Relaxed structures: Ba2SrHfTi2O9

One point defect at a time was put into Ba2SrHfTi2O9: Ti vacancy (site 2 of 2); Sr interstitial. The perfect cell has 30 atoms. Its lattice was held, and the atoms relaxed.

Ba2SrHfTi2O9 (P3m1), relaxed in PBEsol (CP2K):
{"group": "P3m1", "cell": {"a": 5.689, "c": 6.971}, "sites": [["Ba", "1b", "1/3", "2/3", 0.0002], ["Ba", "1c", "2/3", "1/3", 0.6696], ["Hf", "1b", "1/3", "2/3", 0.4983], ["O", "3d", 0.1617, 0.3233, 0.67], ["O", "3d", 0.3305, 0.1653, 0.0042], ["O", "3d", 0.5039, 0.0078, 0.3288], ["Sr", "1a", 0, 0, 0.3238], ["Ti", "1a", 0, 0, 0.8352], ["Ti", "1c", "2/3", "1/3", 0.164]]}

A neutral Sr interstitial in Ba2SrHfTi2O9 (P3m1), 30-atom cell, spin-polarized, relaxed in PBE (VASP):
31
Lattice="5.7336 0 0 -2.8668 4.9654 0 0 0 14.0757" pbc="T T T"
O 1.672 2.345 0.173
Ti 0.202 3.194 1.011
Sr 3.572 1.248 1.412
O -0.063 1.746 2.364
O 1.323 4.147 2.364
O -1.569 4.216 2.453
Sr 2.098 2.099 3.323
Hf 5.531 0.117 3.657
O 3.931 1.041 4.635
Ba -0.335 3.504 4.896
O 1.128 0.951 5.007
O 2.607 3.513 5.007
Ti 2.742 1.727 6.182
O 2.809 0.06 7.14
O 4.219 2.503 7.14
Ba 5.618 0.067 7.176
O 1.389 2.509 7.23
Ti -0.048 3.338 8.277
O -0.04 1.715 9.386
Sr 2.833 1.675 9.381
O -1.433 4.138 9.389
O 1.362 4.142 9.386
Hf 5.715 0.011 10.526
O 4.216 0.876 11.619
Ba 0.022 3.297 11.644
O 1.432 0.877 11.744
O 2.823 3.287 11.744
Ti 2.92 1.624 12.71
O -1.187 2.448 13.861
O 0.154 4.769 13.861
Ba -2.574 4.797 14.021

A neutral Sr interstitial in Ba2SrHfTi2O9 (P3m1), 30-atom cell, spin-polarized, relaxed in PBEsol (CP2K):
31
Lattice="5.6887 0 0 -2.8444 4.9266 0 0 0 13.9412" pbc="T T T"
O 1.635 2.34 0.151
Ti 0.173 3.185 1.02
Sr 3.53 1.246 1.398
O -0.061 1.726 2.346
O 1.319 4.116 2.346
O -1.54 4.174 2.413
Sr 2.095 2.075 3.289
Hf 5.497 0.111 3.613
O 3.924 1.019 4.612
Ba -0.313 3.465 4.839
O 1.133 0.932 4.952
O 2.604 3.479 4.952
Ti 2.719 1.714 6.118
O 2.773 0.068 7.086
Ba 5.567 0.07 7.106
O 1.359 2.5 7.144
O 4.172 2.491 7.086
Ti -0.054 3.316 8.2
O -0.046 1.701 9.302
Sr 2.81 1.662 9.304
O -1.426 4.108 9.3
O 1.348 4.116 9.302
Hf 5.673 0.009 10.423
O 4.218 0.849 11.547
Ba 0.03 3.267 11.54
O 1.444 0.861 11.604
O 2.821 3.246 11.604
Ti 2.899 1.611 12.598
O -1.196 2.441 13.731
O 0.133 4.742 13.731
Ba -2.587 4.778 13.877
